Trigonal NbCr3CN3 from first principles

NbCr3CN3 was modelled from NbMo3CN3 (P3m1; itself made from MoN by substitution) by replacing Mo by Cr.

We optimised the atoms and lattice with plane-wave r2SCAN in VASP, keeping the symmetry. We then ran the hybrid HSE06 (VASP) on the result. For comparison we relaxed it with PBEsol (VASP) and the machine-learned potential PET-OMat-S.

Computing times, on virtual CPUs of a shared Intel Xeon server
Method | k-points | One run
r2SCAN (VASP) | 14×14×3 | not given
r2SCAN (GPAW) | 14×14×3 | 2.4 min on 8 CPUs
PBEsol (VASP) | 14×14×3 | not given
TPSS (VASP) | 14×14×3 | not given
OFR2 (VASP) | 14×14×3 | not given
HSE06 (VASP) | 14×14×4 | not given
RPA@PBEsol (VASP) | n/a | not given
PET-OMat-S | n/a | under 1 s on 1 CPU
PBEsol+DMFT (w2dynamics) | 18×18×4 | not given
One run is the wall time to compute the 8-atom cell from scratch, at fixed geometry with those k-points, plus any analysis of its bands, orbitals and charges, which differs between methods. HSE06 (VASP) takes its exact exchange from every second k-point along each axis. The RPA's time for a cell covers about twenty starts of its program, on the primitive cell and several k-meshes, which count as one run. DMFT's k-points and times are for primitive cells, which can have fewer atoms, and one run covers its bands and all the iterations of its loop.

The properties listed below are for a state with no moment on Cr. The formation energy's elemental references include diamond-cubic C. HSE06 tends to make a metal's bands too wide and its moments too large, so a GGA is often nearer to measurement. The density of states is a broadened average over interpolated bands, and can be 20% or more from the value at the Fermi level itself.

Property | Method and value
Formation energy (eV/atom) | r2SCAN gives −0.427, PBEsol gives −0.600, PET-OMat-S gives −0.455
Volume per atom (Å³) | r2SCAN gives 8.92, PBEsol gives 8.70, PET-OMat-S gives 9.10
Bulk modulus (GPa) | PET-OMat-S gives 276
Density of states at E_F (states/eV per atom) | r2SCAN gives 0.42, HSE06 gives 0.22, PBEsol gives 0.43

It has no band gap in r2SCAN, and the states at the Fermi level are mainly Cr d. It has none in HSE06 either. Dynamical mean-field theory (PBEsol+DMFT in w2dynamics; U = 5.7 eV and J = 0.7 eV on Cr d; U = 3.1 eV and J = 0.48 eV on Nb d; a static U of 6 eV on N p) describes the paramagnet at 600 K. Such results depend on U and J, and some true Mott insulators stay metals. The paramagnet is a Fermi liquid. It has a mass enhancement of 1.5 and no large unscreened d moment.

At 0 K, PET-OMat-S finds it unstable, with imaginary vibration in a supercell of 32 atoms (down to 143i cm⁻¹). The RPA's numerical error is about 5 meV per atom in a crystal with a clear gap and 15 in one without, or at times three times that, so it doesn't resolve smaller differences. Its formation energies count from magnetic elements whose own energies can be 0.1 to 0.2 eV per atom off. In RPA@PBEsol (VASP), at the r2SCAN geometry and so with some strain energy, this crystal's formation energy from the elements is −0.429 eV/atom.

The crystal is trigonal (P3m1). Its primitive cell in fractional coordinates:
a, b, c = 2.788, 2.788, 10.599 Å; α, β, γ = 90°, 90°, 120°
C 0.3333 0.6667 0.1051
N 0.3333 0.6667 0.395
N 0.6667 0.3333 0.6318
N 0.6667 0.3333 0.8662
Nb 0 0 0.2521
Cr 0 0 0.749
Cr 0 0 0.5113
Cr 0 0 0.9894